Relaxed structures: CoRuCuAl

In CoRuCuAl, one Cu atom in 8 was replaced by Fe or Ga. All runs used one cell of 32 atoms, in which the atoms and the lattice relaxed.

CoRuCuAl (I-4m2), spin-polarized, relaxed in r2SCAN (doubtful):
{"group": "I-4m2", "cell": {"a": 3.83, "c": 6.851}, "sites": [["Al", "2a", 0, 0, 0], ["Co", "2c", 0, 0.5, 0.25], ["Cu", "2d", 0, 0.5, 0.75], ["Ru", "2b", 0, 0, 0.5]]}

Fe substituting for Cu in CoRuCuAl (I-4m2), 1 in 8, spin-polarized, relaxed in PBEsol:
{"group": "I-4m2", "cell": {"a": 7.42, "c": 14.12}, "sites": [["Al", "8i", 0, 0.2456, 0.374], ["Al", "8i", 0, 0.2459, 0.8757], ["Co", "2a", 0, 0, 0], ["Co", "2b", 0, 0, 0.5], ["Co", "4f", 0, 0.5, 0.0024], ["Co", "8h", 0.2482, 0.2518, 0.75], ["Cu", "2c", 0, 0.5, 0.25], ["Cu", "4e", 0, 0, 0.2514], ["Cu", "8g", 0.249, 0.249, 0.5], ["Fe", "2d", 0, 0.5, 0.75], ["Ru", "8i", 0, 0.252, 0.1256], ["Ru", "8i", 0, 0.2591, 0.6249]]}

Ga substituting for Cu in CoRuCuAl (I-4m2), 1 in 8, spin-polarized, relaxed in PBEsol:
{"group": "I-4m2", "cell": {"a": 7.431, "c": 14.239}, "sites": [["Al", "8i", 0, 0.2411, 0.8786], ["Al", "8i", 0, 0.2449, 0.3748], ["Co", "2a", 0, 0, 0], ["Co", "2b", 0, 0, 0.5], ["Co", "4f", 0, 0.5, 0.0036], ["Co", "8h", 0.2487, 0.2513, 0.25], ["Cu", "2c", 0, 0.5, 0.25], ["Cu", "4e", 0, 0, 0.2513], ["Cu", "8g", 0.2496, 0.2496, 0.5], ["Ga", "2d", 0, 0.5, 0.75], ["Ru", "8i", 0, 0.2541, 0.1258], ["Ru", "8i", 0, 0.259, 0.6238]]}

Ga substituting for Cu in CoRuCuAl (I-4m2), 1 in 8, spin-polarized, relaxed in r2SCAN (doubtful):
{"group": "I-4m2", "cell": {"a": 7.617, "c": 13.936}, "sites": [["Al", "8i", 0, 0.2421, 0.8788], ["Al", "8i", 0, 0.2478, 0.3744], ["Co", "2a", 0, 0, 0], ["Co", "2b", 0, 0, 0.5], ["Co", "4f", 0, 0.5, 0.001], ["Co", "8h", 0.2498, 0.2502, 0.25], ["Cu", "2c", 0, 0.5, 0.25], ["Cu", "4e", 0, 0, 0.2507], ["Cu", "8g", 0.2487, 0.2487, 0.5], ["Ga", "2d", 0, 0.5, 0.75], ["Ru", "8i", 0, 0.2523, 0.1248], ["Ru", "8i", 0, 0.2558, 0.6247]]}
